Relaxed structures: GeSi5C2

In GeSi5C2, every Si atom was replaced by Sn or Pb. Each began in the structure of GeSi5C2, and the atoms and the lattice relaxed within its symmetry.

GeSi5C2 (R3m), relaxed in r2SCAN (our DFT code):
{"group": "R3m", "cell": {"a": 3.446, "c": 35.216}, "sites": [["C", "3a", 0, 0, 0.5552], ["C", "3a", 0, 0, 0.8193], ["Ge", "3a", 0, 0, 0.6121], ["Si", "3a", 0, 0, 0.0699], ["Si", "3a", 0, 0, 0.1365], ["Si", "3a", 0, 0, 0.3092], ["Si", "3a", 0, 0, 0.3749], ["Si", "3a", 0, 0, 0.873]]}

GeSi5C2 (R3m), relaxed in PBEsol (our DFT code):
{"group": "R3m", "cell": {"a": 3.358, "c": 35.945}, "sites": [["C", "3a", 0, 0, 0.5544], ["C", "3a", 0, 0, 0.8197], ["Ge", "3a", 0, 0, 0.6098], ["Si", "3a", 0, 0, 0.0719], ["Si", "3a", 0, 0, 0.1374], ["Si", "3a", 0, 0, 0.3103], ["Si", "3a", 0, 0, 0.374], ["Si", "3a", 0, 0, 0.8725]]}

GeSi5C2 (R3m), relaxed in optPBE-vdW (VASP):
{"group": "R3m", "cell": {"a": 3.485, "c": 35.444}, "sites": [["C", "3a", 0, 0, 0.1809], ["C", "3a", 0, 0, 0.4449], ["Ge", "3a", 0, 0, 0.3876], ["Si", "3a", 0, 0, 0.1271], ["Si", "3a", 0, 0, 0.6248], ["Si", "3a", 0, 0, 0.6906], ["Si", "3a", 0, 0, 0.8638], ["Si", "3a", 0, 0, 0.9303]]}

GeSi5C2 (R3m), relaxed in r2SCAN+SOC (our DFT code):
{"group": "R3m", "cell": {"a": 3.446, "c": 35.22}, "sites": [["C", "3a", 0, 0, 0.5552], ["C", "3a", 0, 0, 0.8193], ["Ge", "3a", 0, 0, 0.612], ["Si", "3a", 0, 0, 0.0699], ["Si", "3a", 0, 0, 0.1365], ["Si", "3a", 0, 0, 0.3092], ["Si", "3a", 0, 0, 0.3749], ["Si", "3a", 0, 0, 0.873]]}

GeSi5C2 (R3m), relaxed in HSE06 (our DFT code):
{"group": "R3m", "cell": {"a": 3.43, "c": 35.254}, "sites": [["C", "3a", 0, 0, 0.555], ["C", "3a", 0, 0, 0.8193], ["Ge", "3a", 0, 0, 0.6116], ["Si", "3a", 0, 0, 0.0702], ["Si", "3a", 0, 0, 0.1367], ["Si", "3a", 0, 0, 0.3095], ["Si", "3a", 0, 0, 0.375], ["Si", "3a", 0, 0, 0.8728]]}

GeSi5C2 (R3m), relaxed in HSE12s (our DFT code):
{"group": "R3m", "cell": {"a": 3.425, "c": 35.196}, "sites": [["C", "3a", 0, 0, 0.1807], ["C", "3a", 0, 0, 0.445], ["Ge", "3a", 0, 0, 0.3885], ["Si", "3a", 0, 0, 0.1272], ["Si", "3a", 0, 0, 0.625], ["Si", "3a", 0, 0, 0.6905], ["Si", "3a", 0, 0, 0.8633], ["Si", "3a", 0, 0, 0.9298]]}

GeSn5C2 (R3m), unstable to distortion according to a learned potential, relaxed in r2SCAN (our DFT code) (doubtful: two programs disagree under PBEsol):
{"group": "R3m", "cell": {"a": 3.563, "c": 48.657}, "sites": [["C", "3a", 0, 0, 0.171], ["C", "3a", 0, 0, 0.4441], ["Ge", "3a", 0, 0, 0.4041], ["Sn", "3a", 0, 0, 0.1266], ["Sn", "3a", 0, 0, 0.6346], ["Sn", "3a", 0, 0, 0.7015], ["Sn", "3a", 0, 0, 0.8539], ["Sn", "3a", 0, 0, 0.9141]]}

GeSn5C2 (R3m), unstable to distortion according to a learned potential, relaxed in optPBE-vdW (VASP):
{"group": "R3m", "cell": {"a": 3.604, "c": 49.538}, "sites": [["C", "3a", 0, 0, 0.171], ["C", "3a", 0, 0, 0.4443], ["Ge", "3a", 0, 0, 0.4044], ["Sn", "3a", 0, 0, 0.1268], ["Sn", "3a", 0, 0, 0.6346], ["Sn", "3a", 0, 0, 0.701], ["Sn", "3a", 0, 0, 0.8538], ["Sn", "3a", 0, 0, 0.9141]]}

GeSn5C2 (R3m), unstable to distortion according to a learned potential, relaxed in HSE06 (our DFT code):
{"group": "R3m", "cell": {"a": 3.55, "c": 48.543}, "sites": [["C", "3a", 0, 0, 0.5557], ["C", "3a", 0, 0, 0.829], ["Ge", "3a", 0, 0, 0.5958], ["Sn", "3a", 0, 0, 0.0861], ["Sn", "3a", 0, 0, 0.1462], ["Sn", "3a", 0, 0, 0.2985], ["Sn", "3a", 0, 0, 0.3653], ["Sn", "3a", 0, 0, 0.8734]]}

GeSn5C2 (R3m), unstable to distortion according to a learned potential, relaxed in HSE12s (our DFT code):
{"group": "R3m", "cell": {"a": 3.546, "c": 48.464}, "sites": [["C", "3a", 0, 0, 0.171], ["C", "3a", 0, 0, 0.4444], ["Ge", "3a", 0, 0, 0.4043], ["Sn", "3a", 0, 0, 0.1266], ["Sn", "3a", 0, 0, 0.6347], ["Sn", "3a", 0, 0, 0.7016], ["Sn", "3a", 0, 0, 0.8537], ["Sn", "3a", 0, 0, 0.9138]]}

GePb5C2 (R3m), unstable to distortion according to a learned potential, relaxed in r2SCAN (our DFT code):
{"group": "R3m", "cell": {"a": 3.721, "c": 51.166}, "sites": [["C", "3a", 0, 0, 0.17], ["C", "3a", 0, 0, 0.4418], ["Ge", "3a", 0, 0, 0.4048], ["Pb", "3a", 0, 0, 0.1259], ["Pb", "3a", 0, 0, 0.6365], ["Pb", "3a", 0, 0, 0.7026], ["Pb", "3a", 0, 0, 0.8536], ["Pb", "3a", 0, 0, 0.9149]]}

GePb5C2 (R3m), unstable to distortion according to a learned potential, relaxed in optPBE-vdW (VASP):
{"group": "R3m", "cell": {"a": 3.764, "c": 52.206}, "sites": [["C", "3a", 0, 0, 0.1702], ["C", "3a", 0, 0, 0.4418], ["Ge", "3a", 0, 0, 0.4053], ["Pb", "3a", 0, 0, 0.1262], ["Pb", "3a", 0, 0, 0.6358], ["Pb", "3a", 0, 0, 0.7018], ["Pb", "3a", 0, 0, 0.8537], ["Pb", "3a", 0, 0, 0.9153]]}

GePb5C2 (R3m), unstable to distortion according to a learned potential, relaxed in r2SCAN+SOC (our DFT code):
{"group": "R3m", "cell": {"a": 3.722, "c": 51.128}, "sites": [["C", "3a", 0, 0, 0.17], ["C", "3a", 0, 0, 0.442], ["Ge", "3a", 0, 0, 0.4049], ["Pb", "3a", 0, 0, 0.1259], ["Pb", "3a", 0, 0, 0.6359], ["Pb", "3a", 0, 0, 0.7028], ["Pb", "3a", 0, 0, 0.8535], ["Pb", "3a", 0, 0, 0.9149]]}

GePb5C2 (R3m), unstable to distortion according to a learned potential, relaxed in HSE06 (our DFT code):
{"group": "R3m", "cell": {"a": 3.692, "c": 51.015}, "sites": [["C", "3a", 0, 0, 0.1701], ["C", "3a", 0, 0, 0.4424], ["Ge", "3a", 0, 0, 0.4052], ["Pb", "3a", 0, 0, 0.1263], ["Pb", "3a", 0, 0, 0.6356], ["Pb", "3a", 0, 0, 0.7021], ["Pb", "3a", 0, 0, 0.8537], ["Pb", "3a", 0, 0, 0.9147]]}

GePb5C2 (R3m), unstable to distortion according to a learned potential, relaxed in HSE12s (our DFT code):
{"group": "R3m", "cell": {"a": 3.686, "c": 50.915}, "sites": [["C", "3a", 0, 0, 0.5574], ["C", "3a", 0, 0, 0.8299], ["Ge", "3a", 0, 0, 0.5947], ["Pb", "3a", 0, 0, 0.0854], ["Pb", "3a", 0, 0, 0.1464], ["Pb", "3a", 0, 0, 0.2979], ["Pb", "3a", 0, 0, 0.3645], ["Pb", "3a", 0, 0, 0.8738]]}
